Relaxed structures from a DFT study of As on Mg's site in MgF2 (P42/mnm)

They can include metastable forms and reference structures, such as a clean host or a free molecule. Learned potentials proposed many of the starting structures, and made any amorphous part.

A periodic cell (AsF52Mg25, net moment 1 μB), relaxed in DD-RSH-CAM:
78
Lattice="9.2388 0 -3.0447 0 4.6194 -9.1341 4.6194 9.2388 0" pbc="T T T"
Mg 6.925 6.93 -10.658
F 10.159 8.321 -10.653
F 10.142 12.94 -10.655
F 8.336 10.116 -10.648
Mg 11.521 11.506 -10.623
F 8.373 5.486 -10.515
Mg 4.623 4.623 -9.134
F 6.029 6.029 -9.141
F 1.476 6.064 -9.131
F 10.658 6.053 -9.112
F 3.238 7.84 -9.137
F 7.842 7.813 -9.142
Mg 4.637 9.248 -9.148
Mg 9.248 9.206 -9.127
F 10.622 10.627 -9.133
F 6.017 10.681 -9.129
F 7.813 12.466 -9.13
F 12.42 12.452 -9.126
As 4.629 13.853 -9.135
Mg 9.278 4.578 -8.997
F 12.958 10.155 -7.734
F 5.514 3.73 -7.64
F 3.723 5.525 -7.604
F 8.354 5.534 -7.571
Mg 6.941 6.92 -7.611
Mg 2.361 6.953 -7.577
F 5.54 8.329 -7.646
F 10.155 8.327 -7.603
F 3.727 10.141 -7.631
F 8.332 10.095 -7.635
Mg 6.99 11.508 -7.557
Mg 11.535 11.55 -7.614
F 1.083 3.566 -7.114
F 7.75 3.32 -6.133
Mg 4.641 4.609 -6.09
F 6.035 6.024 -6.092
F 10.635 6.009 -6.091
F 3.243 7.838 -6.086
F 7.842 7.823 -6.086
Mg 4.656 9.234 -6.135
Mg 9.237 9.238 -6.088
F 10.531 10.714 -6.143
F 3.348 3.132 -6.034
Mg 9.221 4.613 -6.043
F 6.127 10.528 -6.045
F 12.797 10.284 -5.063
Mg 2.343 2.298 -4.564
Mg 6.889 2.339 -4.621
F 3.723 5.52 -4.575
Mg 2.32 6.924 -4.566
Mg 6.936 6.927 -4.567
Mg 11.516 6.894 -4.6
F 5.523 8.313 -4.606
F 10.154 8.322 -4.573
F 10.15 3.706 -4.547
F 5.546 3.752 -4.543
F 8.338 5.518 -4.532
F 8.363 10.117 -4.538
F 0.92 3.692 -4.443
Mg 4.599 9.27 -3.181
F 1.459 1.395 -3.052
Mg 4.63 4.641 -3.05
F 3.22 7.795 -3.065
F 6.064 1.382 -3.048
F 3.256 3.22 -3.045
F 7.86 3.167 -3.048
Mg 9.241 4.599 -3.03
F 6.035 6.035 -3.035
F 10.639 6.005 -3.041
F 7.848 7.818 -3.036
F 12.4 7.782 -3.047
Mg 9.256 9.224 -3.044
F 5.505 8.362 -1.662
Mg 2.356 2.342 -1.556
F 3.735 0.907 -1.522
F 5.542 3.731 -1.53
F 3.719 5.526 -1.525
Mg 6.953 6.917 -1.519

A periodic cell (AsF52Mg25, charge -1), relaxed in DD-RSH-CAM:
78
Lattice="9.2388 0 -3.0447 0 4.6194 -9.1341 4.6194 9.2388 0" pbc="T T T"
Mg 6.922 6.926 -10.661
F 10.129 12.943 -10.653
F 10.151 8.328 -10.643
F 8.334 10.128 -10.645
Mg 11.527 11.509 -10.613
F 8.308 5.548 -10.45
Mg 4.631 9.258 -9.153
Mg 4.608 4.622 -9.137
F 6 6.043 -9.135
F 1.508 6.131 -9.149
F 10.655 6.058 -9.113
F 7.818 7.848 -9.14
F 3.244 7.87 -9.148
Mg 9.247 9.214 -9.13
F 6.037 10.643 -9.133
F 10.626 10.624 -9.124
F 7.832 12.444 -9.129
F 12.397 12.461 -9.107
Mg 9.255 4.592 -9.027
F 12.976 10.145 -7.804
F 5.508 3.733 -7.661
F 5.525 8.305 -7.659
F 8.327 10.089 -7.653
F 3.723 5.518 -7.594
F 8.364 5.586 -7.585
Mg 2.346 6.938 -7.602
Mg 6.935 6.925 -7.622
F 10.146 8.335 -7.597
F 3.734 10.13 -7.623
Mg 6.986 11.5 -7.57
Mg 11.562 11.541 -7.574
F 1.158 3.423 -6.808
F 7.645 3.473 -6.142
Mg 4.661 4.592 -6.095
F 6.035 6.029 -6.093
F 10.629 6.033 -6.08
F 3.235 7.822 -6.102
F 7.828 7.828 -6.085
Mg 4.67 9.202 -6.141
Mg 9.207 9.262 -6.083
F 10.46 10.753 -6.148
F 3.428 3.088 -6.023
Mg 9.189 4.655 -6.039
F 6.202 10.402 -6.043
F 12.758 10.484 -5.369
Mg 2.305 2.319 -4.605
Mg 6.883 2.359 -4.608
F 10.125 3.726 -4.556
F 3.716 5.522 -4.582
Mg 2.313 6.931 -4.567
Mg 6.928 6.932 -4.556
Mg 11.512 6.913 -4.578
F 5.5 8.273 -4.596
F 10.138 8.334 -4.582
F 5.539 3.768 -4.521
F 8.338 5.553 -4.519
F 8.354 10.119 -4.522
F 0.878 3.704 -4.372
Mg 4.611 9.268 -3.151
F 1.48 1.387 -3.078
F 6.029 1.413 -3.052
F 3.235 3.235 -3.053
F 3.201 7.81 -3.062
F 7.824 3.214 -3.042
Mg 4.615 4.642 -3.048
Mg 9.229 4.597 -3.025
F 6.043 6.01 -3.039
F 10.615 5.983 -3.03
F 12.346 7.72 -3.029
F 7.86 7.815 -3.041
Mg 9.252 9.235 -3.041
As 13.847 9.232 -3.043
F 5.546 8.306 -1.726
Mg 2.328 2.343 -1.565
F 3.734 0.913 -1.524
F 5.527 3.729 -1.532
F 3.711 5.531 -1.535
Mg 6.936 6.931 -1.516

A periodic cell (AsF52Mg25, charge -2, net moment 1 μB), relaxed in DD-RSH-CAM:
78
Lattice="9.2388 0 -3.0447 0 4.6194 -9.1341 4.6194 9.2388 0" pbc="T T T"
F 8.389 10.047 -10.674
Mg 11.545 11.523 -10.656
Mg 6.877 6.917 -10.635
F 10.197 8.284 -10.598
F 10.123 12.952 -10.62
F 8.096 5.569 -10.267
Mg 9.23 4.59 -9.15
F 6.07 10.57 -9.15
Mg 4.585 4.627 -9.132
F 5.889 6.095 -9.089
F 3.201 7.791 -9.132
F 7.783 7.884 -9.098
Mg 4.603 9.235 -9.131
Mg 9.26 9.201 -9.149
F 10.641 10.622 -9.131
F 7.868 12.38 -9.141
F 12.468 12.371 -9.105
F 10.672 6.009 -8.97
As 0.921 5.214 -8.939
F 5.56 3.705 -7.65
F 12.98 10.092 -7.661
F 8.313 5.513 -7.603
Mg 6.925 6.906 -7.625
F 5.523 8.314 -7.612
F 10.186 8.365 -7.624
F 3.719 10.075 -7.591
F 8.345 10.084 -7.628
Mg 6.971 11.463 -7.618
Mg 11.585 11.508 -7.603
F 3.829 5.505 -7.517
Mg 2.354 6.84 -7.517
F 1.04 3.538 -7.313
Mg 9.262 4.678 -6.155
F 10.533 10.714 -6.153
F 3.322 3.123 -6.091
F 7.838 3.256 -6.116
Mg 4.693 4.556 -6.083
F 6.078 5.985 -6.083
F 10.587 6.161 -6.144
F 3.26 7.795 -6.07
F 7.87 7.791 -6.108
Mg 4.653 9.204 -6.085
Mg 9.264 9.216 -6.1
F 6.103 10.536 -6.086
F 12.72 10.137 -4.968
F 10.493 4.099 -4.838
Mg 2.332 2.282 -4.616
Mg 6.939 2.277 -4.584
F 0.927 3.7 -4.569
F 5.557 3.673 -4.588
F 8.371 5.435 -4.585
F 3.773 5.49 -4.571
Mg 6.983 6.882 -4.565
Mg 11.557 6.895 -4.558
F 5.573 8.28 -4.64
F 10.165 8.337 -4.595
F 8.342 10.083 -4.577
Mg 2.357 6.937 -4.542
F 9.902 2.288 -3.704
F 3.327 3.172 -3.151
F 1.456 1.425 -3.104
F 5.99 1.406 -3.05
Mg 9.349 4.417 -3.122
Mg 4.678 4.595 -3.069
F 6.168 5.825 -3.124
F 7.996 7.713 -3.102
F 3.248 7.756 -3.07
Mg 9.279 9.204 -3.053
F 7.734 3.236 -3.018
F 10.595 5.926 -3.006
F 12.337 7.641 -3.036
Mg 4.65 9.182 -3.005
F 5.695 8.008 -2.021
F 3.717 0.916 -1.566
Mg 2.349 2.444 -1.639
F 3.729 5.459 -1.565
Mg 7.018 6.804 -1.577
F 5.484 3.685 -1.505

A periodic cell (AsF52Mg25, charge -3), relaxed in DD-RSH-CAM:
78
Lattice="9.2388 0 -3.0447 0 4.6194 -9.1341 4.6194 9.2388 0" pbc="T T T"
Mg 6.895 6.832 -10.758
F 8.406 10.091 -10.663
F 10.19 8.322 -10.646
Mg 11.58 11.465 -10.588
F 10.059 12.782 -10.546
F 8.417 5.934 -10.191
Mg 9.266 4.568 -9.276
F 5.984 6.022 -9.156
F 1.586 6.131 -9.168
F 3.321 7.855 -9.155
Mg 4.615 4.581 -9.138
F 7.751 7.996 -9.057
Mg 4.676 9.245 -9.118
Mg 9.264 9.176 -9.14
F 10.677 10.561 -9.083
F 6.053 10.675 -9.121
F 7.913 12.374 -9.111
F 12.46 12.409 -8.98
Mg 6.984 6.903 -7.669
F 5.536 3.703 -7.631
F 3.768 5.505 -7.61
F 8.391 5.541 -7.587
Mg 2.32 6.879 -7.634
F 5.567 8.311 -7.598
F 10.17 8.304 -7.618
F 8.395 10.11 -7.62
F 12.995 10.089 -7.642
Mg 7.041 11.501 -7.581
Mg 11.592 11.497 -7.563
F 3.749 10.025 -7.544
F 1.376 3.693 -7.151
F 7.761 3.348 -6.157
Mg 4.665 4.633 -6.119
Mg 9.27 4.594 -6.137
F 1.506 6.034 -6.055
F 10.692 5.99 -6.109
F 6.061 6.053 -6.137
F 3.274 7.785 -6.114
F 7.875 7.805 -6.122
Mg 9.249 9.213 -6.098
F 6.136 10.54 -6.076
F 10.56 10.691 -6.115
F 3.47 3.067 -5.988
Mg 4.685 9.177 -6.049
F 8.258 1.209 -4.999
F 5.663 3.905 -4.665
F 10.178 8.3 -4.674
Mg 2.363 2.284 -4.575
Mg 6.891 2.391 -4.602
F 10.177 3.699 -4.616
F 3.765 5.486 -4.575
F 8.38 5.479 -4.603
Mg 2.359 6.89 -4.594
Mg 7.002 6.922 -4.569
Mg 11.621 6.887 -4.613
F 5.59 8.279 -4.599
F 8.34 10.034 -4.567
F 0.951 3.685 -4.538
F 5.561 1.994 -3.196
F 3.261 7.785 -3.185
F 1.475 1.419 -3.091
F 3.245 3.226 -3.054
F 7.837 3.215 -3.065
Mg 4.726 4.539 -3.057
Mg 9.281 4.547 -3.076
F 6.159 5.932 -3.071
F 10.655 5.912 -3.063
F 8.091 7.707 -3.133
Mg 9.465 9.249 -3.06
As 12.963 8.315 -2.99
Mg 4.648 9.207 -2.899
F 6.889 0.33 -2.785
F 5.931 8.274 -1.942
F 3.812 0.861 -1.559
F 3.783 5.445 -1.581
Mg 7.08 6.902 -1.564
Mg 2.356 2.263 -1.548
F 5.622 3.771 -1.462

A periodic cell (AsF52Mg25, charge -5), relaxed in DD-RSH-CAM:
78
Lattice="9.2388 0 -3.0447 0 4.6194 -9.1341 4.6194 9.2388 0" pbc="T T T"
Mg 6.842 6.921 -10.735
Mg 11.612 11.601 -10.699
F 10.225 8.44 -10.635
F 8.368 10.144 -10.636
F 9.764 12.525 -10.396
F 8.559 6.497 -10.078
Mg 8.951 4.753 -9.629
Mg 4.589 4.595 -9.14
F 1.599 6.147 -9.119
F 5.98 6.072 -9.076
F 3.242 7.962 -9.139
Mg 9.253 9.263 -9.104
Mg 4.505 9.479 -9.104
F 3.689 11.212 -9.144
F 12.42 12.442 -9.059
F 6.146 10.624 -9.036
F 10.666 10.586 -9.007
F 7.718 12.514 -9.031
F 7.689 8.24 -8.818
F 8.339 5.583 -7.653
F 5.473 3.705 -7.639
F 3.757 5.56 -7.623
Mg 2.313 6.964 -7.602
Mg 6.92 6.998 -7.638
F 10.146 8.292 -7.628
F 13.006 10.091 -7.597
Mg 11.592 11.525 -7.573
F 5.436 8.337 -7.549
F 8.442 10.26 -7.526
Mg 6.933 11.559 -7.532
F 0.982 3.579 -7.255
F 3.585 9.987 -7.256
F 7.731 3.429 -6.256
Mg 9.255 4.597 -6.197
F 10.663 5.948 -6.163
Mg 4.632 4.652 -6.143
F 1.543 5.966 -6.096
F 6.018 6.082 -6.141
F 7.74 7.879 -6.09
Mg 9.254 9.201 -6.1
F 10.665 10.616 -6.085
F 3.303 3.162 -6.018
F 3.254 7.743 -6.019
Mg 4.653 9.146 -5.985
F 6.136 10.502 -6.024
F 8.592 1.496 -5.132
F 5.687 3.864 -4.828
F 9.927 7.997 -4.819
F 10.171 3.734 -4.592
F 3.781 5.466 -4.611
F 8.369 5.524 -4.64
Mg 2.339 6.811 -4.552
Mg 6.943 6.865 -4.569
Mg 2.355 2.241 -4.543
Mg 6.981 2.207 -4.473
Mg 11.695 7.001 -4.501
F 5.536 8.239 -4.526
F 8.433 10.062 -4.546
F 0.957 3.553 -4.433
F 5.548 2.44 -3.064
F 3.192 3.146 -3.06
F 7.839 3.371 -3.072
Mg 4.822 4.313 -3.073
Mg 9.27 4.623 -3.078
F 6.158 5.857 -3.075
F 10.579 6.011 -3.064
F 7.871 7.725 -3.078
F 3.208 7.825 -3.106
F 6.232 10.477 -3.07
Mg 9.376 8.984 -3.024
Mg 4.647 9.236 -2.916
As 11.897 9.253 -2.888
F 3.703 5.342 -1.916
F 5.617 8.132 -1.777
F 3.786 0.857 -1.537
Mg 2.319 2.284 -1.531
Mg 6.953 6.887 -1.482
F 5.617 3.894 -1.242

A periodic cell (AsF52Mg25, charge -5), relaxed in HSE06:
78
Lattice="9.2388 0 -3.0447 0 4.6194 -9.1341 4.6194 9.2388 0" pbc="T T T"
Mg 6.839 6.898 -10.749
F 10.25 8.447 -10.652
F 8.383 10.164 -10.655
Mg 11.636 11.631 -10.703
F 9.788 12.527 -10.421
F 8.616 6.557 -10.111
Mg 8.973 4.776 -9.653
F 3.22 7.922 -9.151
Mg 4.595 4.596 -9.146
F 5.997 6.037 -9.088
F 1.532 6.069 -9.114
Mg 9.256 9.257 -9.123
Mg 4.489 9.471 -9.101
F 3.786 11.292 -9.117
F 12.436 12.472 -9.058
F 6.178 10.574 -9.046
F 10.677 10.587 -9.019
F 7.719 12.535 -9.041
F 7.662 8.265 -8.823
F 8.351 5.605 -7.667
F 5.476 3.684 -7.637
F 3.755 5.566 -7.625
Mg 2.284 6.93 -7.611
Mg 6.917 6.994 -7.642
F 5.405 8.306 -7.565
F 10.145 8.26 -7.64
F 13.004 10.113 -7.581
Mg 11.593 11.533 -7.575
F 8.473 10.286 -7.534
Mg 6.936 11.549 -7.548
F 0.968 3.571 -7.323
F 3.551 9.968 -7.273
F 7.711 3.445 -6.234
Mg 9.256 4.597 -6.201
Mg 4.629 4.649 -6.136
F 1.542 5.89 -6.082
F 10.667 5.941 -6.132
F 6.014 6.074 -6.136
F 7.729 7.904 -6.088
Mg 9.261 9.196 -6.106
F 10.694 10.585 -6.074
F 3.297 3.176 -6.022
F 3.236 7.725 -6.017
Mg 4.636 9.134 -5.981
F 6.126 10.477 -6.049
F 8.666 1.55 -5.076
F 5.7 3.848 -4.811
F 9.939 8.001 -4.791
Mg 2.342 2.236 -4.557
F 10.168 3.728 -4.593
F 3.789 5.464 -4.572
F 8.374 5.548 -4.638
Mg 6.941 6.879 -4.555
F 8.435 10.085 -4.562
Mg 6.984 2.196 -4.466
F 0.92 3.545 -4.484
Mg 2.328 6.798 -4.541
Mg 11.731 7.029 -4.475
F 5.509 8.222 -4.503
F 5.474 2.351 -3.075
F 3.145 3.174 -3.058
F 7.801 3.397 -3.067
Mg 4.803 4.304 -3.065
Mg 9.278 4.635 -3.083
F 6.141 5.861 -3.056
F 10.632 6.013 -3.071
F 7.868 7.777 -3.069
F 3.199 7.852 -3.103
F 6.246 10.427 -3.091
Mg 9.422 9.053 -3.031
Mg 4.635 9.242 -2.883
As 11.952 9.271 -2.888
F 3.681 5.35 -1.875
F 5.577 8.142 -1.7
F 3.78 0.874 -1.539
Mg 2.281 2.249 -1.524
Mg 6.952 6.902 -1.481
F 5.607 3.857 -1.254

A periodic cell (AsF52Mg25, charge -4, net moment 1 μB), relaxed in HSE06:
78
Lattice="9.2388 0 -3.0447 0 4.6194 -9.1341 4.6194 9.2388 0" pbc="T T T"
Mg 6.955 6.964 -10.675
F 8.39 10.19 -10.662
Mg 11.706 11.617 -10.699
F 10.207 8.403 -10.629
F 9.896 12.681 -10.52
F 8.666 6.293 -10.083
Mg 9.21 4.694 -9.257
Mg 4.594 4.616 -9.158
F 3.794 11.33 -9.169
F 6.011 6.029 -9.123
F 1.532 6.068 -9.133
F 3.216 7.924 -9.142
Mg 9.258 9.283 -9.126
Mg 4.486 9.479 -9.121
F 6.175 10.579 -9.06
F 10.666 10.636 -9.067
F 7.781 12.503 -9.086
F 7.702 8.155 -8.964
F 12.453 12.483 -9.042
Mg 6.907 6.992 -7.656
F 5.498 3.704 -7.639
F 3.754 5.564 -7.637
F 8.346 5.603 -7.568
Mg 2.269 6.909 -7.611
F 5.439 8.326 -7.59
F 10.153 8.274 -7.646
F 12.993 10.12 -7.592
F 8.43 10.243 -7.564
Mg 11.575 11.535 -7.577
Mg 6.932 11.569 -7.582
F 0.965 3.601 -7.369
F 3.571 9.982 -7.308
F 7.775 3.35 -6.174
Mg 9.253 4.607 -6.129
Mg 4.623 4.66 -6.134
F 10.674 5.956 -6.114
F 6.012 6.072 -6.141
F 7.718 7.909 -6.114
Mg 9.246 9.193 -6.122
F 6.097 10.521 -6.063
F 10.651 10.6 -6.088
F 3.286 3.192 -6.048
F 1.618 5.88 -6.015
F 3.247 7.745 -6.029
Mg 4.645 9.144 -6.008
F 8.547 1.345 -4.938
F 5.693 3.83 -4.805
F 9.886 8 -4.774
Mg 2.314 2.277 -4.589
F 0.884 3.663 -4.575
F 10.152 3.71 -4.591
F 3.816 5.478 -4.551
F 8.366 5.541 -4.604
Mg 6.931 6.877 -4.567
F 8.386 10.104 -4.587
Mg 6.927 2.237 -4.478
Mg 2.376 6.839 -4.515
Mg 11.673 6.949 -4.5
F 5.513 8.24 -4.519
F 3.133 3.181 -3.095
Mg 4.798 4.297 -3.055
Mg 9.283 4.631 -3.057
F 6.123 5.866 -3.062
F 7.838 7.79 -3.075
F 3.198 7.861 -3.055
Mg 9.312 9.101 -3.103
F 6.158 10.527 -3.111
F 5.492 2.315 -3.027
F 7.833 3.362 -3.043
F 10.645 5.999 -3.045
Mg 4.656 9.232 -2.94
As 11.869 9.263 -2.875
F 3.643 5.308 -1.861
F 5.578 8.181 -1.697
F 3.758 0.875 -1.576
Mg 2.299 2.265 -1.521
Mg 6.922 6.9 -1.499
F 5.618 3.877 -1.266

A periodic cell (AsF52Mg25, charge -4, net moment 1 μB), relaxed in DD-RSH-CAM:
78
Lattice="9.2388 0 -3.0447 0 4.6194 -9.1341 4.6194 9.2388 0" pbc="T T T"
Mg 6.951 6.981 -10.666
Mg 11.695 11.583 -10.694
F 10.192 8.4 -10.618
F 8.378 10.166 -10.647
F 9.866 12.684 -10.502
F 8.569 6.229 -10.001
Mg 4.582 4.62 -9.16
Mg 9.227 4.687 -9.21
F 3.706 11.251 -9.187
F 1.587 6.145 -9.135
F 5.985 6.064 -9.114
F 3.235 7.962 -9.136
Mg 9.259 9.285 -9.114
Mg 4.507 9.484 -9.118
F 6.144 10.633 -9.051
F 10.666 10.637 -9.067
F 7.774 12.495 -9.079
F 12.452 12.467 -9.043
F 7.725 8.148 -8.942
Mg 6.913 6.994 -7.655
F 5.494 3.722 -7.65
F 3.748 5.555 -7.634
Mg 2.303 6.945 -7.606
F 10.155 8.305 -7.635
F 5.459 8.352 -7.575
F 12.997 10.105 -7.603
F 8.419 10.226 -7.563
Mg 11.578 11.535 -7.584
Mg 6.942 11.572 -7.569
F 8.343 5.587 -7.535
F 0.997 3.598 -7.286
F 3.608 10.004 -7.288
F 7.785 3.338 -6.189
F 6.008 6.081 -6.15
Mg 9.25 4.608 -6.119
Mg 4.626 4.658 -6.148
F 10.679 5.955 -6.132
F 7.721 7.889 -6.114
Mg 9.239 9.199 -6.117
F 10.63 10.633 -6.102
F 3.299 3.172 -6.04
F 1.591 5.949 -6.03
F 3.256 7.755 -6.028
Mg 4.66 9.154 -6.007
F 6.115 10.534 -6.041
F 8.47 1.299 -4.999
F 5.686 3.85 -4.827
F 9.876 7.99 -4.807
Mg 2.327 2.276 -4.579
F 10.16 3.727 -4.593
F 3.8 5.477 -4.598
F 8.358 5.517 -4.602
Mg 6.924 6.861 -4.582
F 8.388 10.072 -4.57
Mg 6.927 2.269 -4.501
F 0.901 3.682 -4.546
Mg 2.38 6.845 -4.526
Mg 11.643 6.896 -4.528
F 5.525 8.252 -4.535
F 1.522 1.326 -3.099
F 3.171 3.153 -3.1
Mg 4.816 4.307 -3.063
F 6.137 5.861 -3.079
F 7.838 7.733 -3.088
F 3.199 7.828 -3.057
Mg 9.279 9.02 -3.107
F 5.564 2.421 -3.025
F 7.875 3.331 -3.044
Mg 9.274 4.622 -3.05
F 10.6 5.998 -3.046
Mg 4.657 9.227 -2.965
As 11.838 9.248 -2.855
F 3.665 5.3 -1.898
F 5.608 8.167 -1.774
F 3.763 0.868 -1.584
Mg 2.33 2.292 -1.532
Mg 6.923 6.887 -1.501
F 5.635 3.915 -1.251

A periodic cell (AsF52Mg25, charge -2, atomic moments summing to 0.5 μB), relaxed in r2SCAN:
78
Lattice="9.2388 0 -3.0447 0 4.6194 -9.1341 4.6194 9.2388 0" pbc="T T T"
F 11.526 13.28 -11.502
Mg 6.938 6.935 -10.648
F 10.173 8.326 -10.643
F 8.405 10.122 -10.64
Mg 11.438 11.535 -10.565
F 9.721 12.574 -10.401
F 8.382 5.816 -10.31
F 1.565 6.041 -9.167
Mg 4.513 4.606 -9.07
Mg 9.247 4.624 -9.144
F 5.97 5.988 -9.119
F 10.692 6.008 -9.089
F 3.268 7.86 -9.119
F 7.743 7.95 -9.072
Mg 9.256 9.18 -9.11
Mg 4.618 9.262 -9.128
F 6.077 10.585 -9.135
F 12.409 12.462 -9.082
F 10.69 10.524 -9.046
F 7.707 12.483 -9.02
F 13.006 10.168 -7.657
F 5.515 3.682 -7.609
F 8.368 5.553 -7.568
Mg 2.274 6.868 -7.633
Mg 6.927 6.899 -7.624
F 5.511 8.3 -7.609
F 10.137 8.272 -7.592
F 8.38 10.123 -7.606
F 3.701 10.156 -7.575
Mg 11.571 11.532 -7.573
F 3.734 5.53 -7.528
Mg 6.966 11.471 -7.544
F 1.163 3.566 -7.088
F 7.772 3.344 -6.122
Mg 4.653 4.584 -6.073
Mg 9.275 4.609 -6.089
F 6.05 5.992 -6.086
F 10.687 5.991 -6.114
F 3.222 7.832 -6.122
F 7.841 7.825 -6.101
Mg 4.63 9.207 -6.09
Mg 9.252 9.222 -6.064
F 10.604 10.661 -6.094
F 3.409 3.074 -6.005
F 6.146 10.462 -6.033
F 8.331 1.135 -4.925
Mg 2.367 2.26 -4.556
Mg 6.961 2.348 -4.574
F 5.594 3.741 -4.572
F 10.199 3.708 -4.579
F 3.754 5.498 -4.562
F 8.391 5.528 -4.568
Mg 2.34 6.901 -4.605
Mg 6.961 6.911 -4.563
Mg 11.653 6.902 -4.645
F 5.536 8.268 -4.6
F 10.19 8.264 -4.631
F 0.933 3.662 -4.487
F 8.399 10.068 -4.504
F 3.25 7.834 -3.206
As 13.296 8.314 -3.221
F 1.484 1.356 -3.073
F 5.963 1.544 -3.078
Mg 4.681 4.568 -3.05
Mg 9.299 4.595 -3.051
F 10.696 6.022 -3.052
F 7.948 7.772 -3.107
Mg 4.66 9.239 -3.055
F 3.283 3.178 -3.049
F 7.849 3.272 -3.041
F 6.127 5.926 -3.047
Mg 9.438 9.126 -2.982
F 5.69 8.198 -1.804
F 3.814 0.885 -1.55
F 3.706 5.404 -1.595
Mg 2.355 2.256 -1.526
F 5.556 3.709 -1.494
Mg 7.057 6.917 -1.514
